Relaxed structures from a DFT study of ZnO (P63mc) with Sc on 6.25% of the Zn sites (2.6×10²¹ cm⁻³); periodic array of neutral dopants, at the undoped r2SCAN lattice

They can include metastable forms, forms that only their symmetry keeps from distorting, and reference structures, such as a clean host or a free molecule. Many lattices were held, and may come from another functional.

A doped cell (ScZn15O16), relaxed in r2SCAN on the undoped crystal's lattice:
{"group": "P3m1", "cell": {"a": 6.471, "c": 10.423}, "sites": [["O", "1b", "1/3", "2/3", 0.4389], ["O", "1b", "1/3", "2/3", 0.9394], ["O", "1c", "2/3", "1/3", 0.1864], ["O", "1c", "2/3", "1/3", 0.6962], ["O", "3d", 0.1662, 0.3323, 0.1895], ["O", "3d", 0.1675, 0.335, 0.6891], ["O", "3d", 0.3286, 0.1643, 0.9377], ["O", "3d", 0.3351, 0.1676, 0.4417], ["Sc", "1c", "2/3", "1/3", 0.9953], ["Zn", "1b", "1/3", "2/3", 0.2505], ["Zn", "1b", "1/3", "2/3", 0.7488], ["Zn", "1c", "2/3", "1/3", 0.5035], ["Zn", "3d", 0.1676, 0.3352, 0.4988], ["Zn", "3d", 0.1679, 0.3359, 0.0017], ["Zn", "3d", 0.3278, 0.1639, 0.7431], ["Zn", "3d", 0.3297, 0.1649, 0.2543]]}
